In2BiSbS4 (P2/m)

In2BiSbS4 was built from In2BiSbTe4 (P2/m) by replacing Te by S.

Method
Structure relaxed by r2SCAN in our DFT code. Relaxed separately: the hybrid HSE06 (our DFT code), PBEsol (our DFT code) and r2SCAN+SOC (our DFT code).

Computing times, on virtual CPUs of a shared AMD EPYC server
Method | k-points | One run
r2SCAN (our DFT code) | 4×6×4 | 59 s on 1 CPU
PBEsol (our DFT code) | 4×6×4 | 44 s on 1 CPU
r2SCAN+SOC (our DFT code) | 4×6×4 | 62 s on 2 CPUs
HISS (our DFT code) | 2×4×2 | 64 s on 1 CPU
HSE06 (our DFT code) | 2×4×2 | 45 s on 1 CPU
One run is the wall time to compute the 8-atom cell from scratch, at fixed geometry with those k-points, plus any analysis of its bands, orbitals and charges, which differs between methods. Semilocal runs correct the energies, forces and stresses of HISS (our DFT code) and HSE06 (our DFT code) for a coarse k-mesh, and a single run's time leaves them out.

A machine-learned potential finds that this structure, once disturbed, distorts and gains at least 6 meV per atom. The formation energy's elemental references include the S8 molecule.

Properties
Formation energy (eV/atom): r2SCAN gives −0.359, HSE06 gives −0.275, PBEsol gives −0.343, r2SCAN+SOC gives −0.333
Volume per atom (Å³): r2SCAN gives 25.33, HSE06 gives 25.96, PBEsol gives 24.18, r2SCAN+SOC gives 24.44
Bulk modulus (GPa): PBEsol gives 47
Shear modulus (GPa): PBEsol gives 25
Debye temperature from elasticity (K): PBEsol gives 234
Highest TO phonon at Γ (cm⁻¹): r2SCAN gives 225, PBEsol gives 219

It has no band gap in r2SCAN. It has none in HSE06 either. The hybrid HISS in our DFT code disagrees on the band gap, giving 0.26 eV.

Stability
At 0 K, r2SCAN finds it unstable, with imaginary vibration at the zone centre (down to 98i cm⁻¹), though local-orbital LDA in the program CP2K finds no imaginary vibration at the zone centre.

Structure
The crystal is monoclinic (P2/m). Its primitive cell in POSCAR format:
In2BiSbS4
1.0
7.0489 0 -0.0016
0 4.0707 0
-2.3445 0 7.0638
In Sb S Bi
2 1 4 1
Direct
0 0.5 0.5
0.5 0 0.5
0.5 0.5 0
0.2644 0 0.778
0.7356 0 0.222
0.2467 0.5 0.2251
0.7533 0.5 0.7749
0 0 0

In has 6 S at 3.03 to 3.08 Å; Bi has 6 S at 2.85 Å; Sb has 6 S at 2.81 Å.